Relaxed structures: Ni2Cu3

Films of Ni2Cu3 with (100) faces were cut to different thicknesses. Each has the bulk's composition, and bare surfaces. Indices refer to the conventional cell of the ordered crystal (C2/m). On the cubic axes of the simpler crystal in which Ni and Cu aren't told apart, (100) is of the type {211}. The in-plane lattice was held at the bulk's, and all atoms relaxed.

Ni2Cu3 (C2/m), relaxed in PBEsol (GPAW):
{"group": "C2/m", "cell": {"a": 8.28, "b": 2.489, "c": 6.106, "beta": 119.49}, "sites": [["Cu", "2c", 0, 0, 0.5], ["Cu", "4i", 0.0996, 0.5, 0.9023], ["Ni", "4i", 0.202, 0, 0.3057]]}

The (100) surface of Ni2Cu3 (C2/m), 3.6 Å film, relaxed in PBEsol (GPAW):
5
Lattice="6.1061 0 0 0 2.4891 0 0 0 15.9029" pbc="T T F"
Cu 0.749 0 6.741
Ni 2.819 1.245 7.11
Cu 5.09 1.245 7.951
Ni 1.254 1.245 8.793
Cu 3.325 0 9.162

The (100) surface of Ni2Cu3 (C2/m), 7.2 Å film, relaxed in PBEsol (GPAW):
10
Lattice="6.1061 0 0 0 2.4891 0 0 0 19.4987" pbc="T T F"
Ni 3.038 1.245 6.615
Cu 1.046 0 7.237
Cu 5.102 1.245 7.896
Cu 3.064 0 8.684
Ni 0.98 1.245 9.409
Ni 5.13 0 10.09
Cu 3.046 1.245 10.815
Cu 1.008 0 11.603
Cu 5.064 1.245 12.261
Ni 3.072 0 12.884

The (100) surface of Ni2Cu3 (C2/m), 10.8 Å film, relaxed in PBEsol (GPAW):
15
Lattice="6.1061 0 0 0 2.4891 0 0 0 23.0944" pbc="T T F"
Ni 3.037 1.245 6.617
Cu 1.047 0 7.226
Cu 5.103 1.245 7.882
Cu 3.066 0 8.694
Ni 0.988 1.245 9.39
Ni 5.125 0 10.076
Cu 3.072 1.245 10.846
Cu 1.02 0 11.547
Cu 5.075 1.245 12.249
Ni 3.022 0 13.019
Ni 1.053 1.245 13.704
Cu 5.081 0 14.401
Cu 3.044 1.245 15.212
Cu 0.994 0 15.868
Ni 5.11 1.245 16.477
